Crystal record: NiAu4In (P4/mmm)

This crystal was modelled from NiAu4Ag (P4/mmm) by replacing Ag by In.

Our DFT code relaxed the cell in r2SCAN, with our DFT code's soft PAW datasets, plane waves to 500 eV, Gaussian smearing of 0.1 eV. A copy was also relaxed with the hybrid HSE06 (our DFT code), PBEsol (our DFT code) and LDA (VASP).

Computing times, on virtual CPUs of a shared Intel Xeon server
Method | k-points | One run
r2SCAN (our DFT code) | 12×12×3 | 2.4 min on 1 CPU
PBEsol (our DFT code) | 12×12×3 | 2 min on 1 CPU
LDA (VASP) | 12×12×3 | not given
OFR2 (VASP) | 12×12×3 | not given
r2SCAN+rVV10 (our DFT code) | 12×12×3 | 67 s on 1 CPU
HSE06 (our DFT code) | 10×10×3 | 1.9 min on 4 CPUs
PBEsol+DMFT (w2dynamics) | 16×16×4 | not given
One run is the wall time to compute the 6-atom cell from scratch, at fixed geometry with those k-points, plus any analysis of its bands, orbitals and charges, which differs between methods. DMFT's k-points and times are for primitive cells, which can have fewer atoms, and one run covers its bands and all the iterations of its loop.

The properties listed below are for a state with no moment on Ni. HSE06 tends to make a metal's bands too wide and its moments too large, so a GGA is often nearer to measurement. The density of states is a broadened average over interpolated bands, and can be 20% or more from the value at the Fermi level itself.

The crystal is tetragonal (P4/mmm). Its primitive cell in POSCAR format:
NiAu4In
1.0
3.1103 0 0
0 0 -3.1103
0 10.5543 0
Ni In Au
1 1 4
Direct
0 0 0
0.5 0.5 0.5
0 0 0.3158
0 0 0.6842
0.5 0.5 0.1378
0.5 0.5 0.8622

At 0 K, r2SCAN finds no imaginary vibration at the zone centre.

Property | r2SCAN | HSE06 | PBEsol | LDA
Formation energy (eV/atom) | 0.008 | 0.023 | −0.003 | −0.008
Volume per atom (Å³) | 17.02 | 17.04 | 16.59 | 16.19
Density of states at E_F (states/eV per atom) | 0.45 | 0.32 | 0.47 | 0.44
Highest phonon at Γ (cm⁻¹) | 191 | 197 | 200 | n/a

It has no band gap in r2SCAN. It has none in HSE06 either. With 16×16×4 k-points in place of 12×12×3, r2SCAN gives a density of states at E_F of 0.49 states/eV per atom. The machine-learned potential SevenNet-l3i5 has no result, as it relaxes the crystal to another structure. Dynamical mean-field theory (PBEsol+DMFT in w2dynamics; U = 8.5 eV and J = 0.93 eV on Ni d) describes the paramagnet at 600 K. Such results depend on U and J. The paramagnet is a Fermi liquid. It has a mass enhancement of 1.7 and no large unscreened d moment.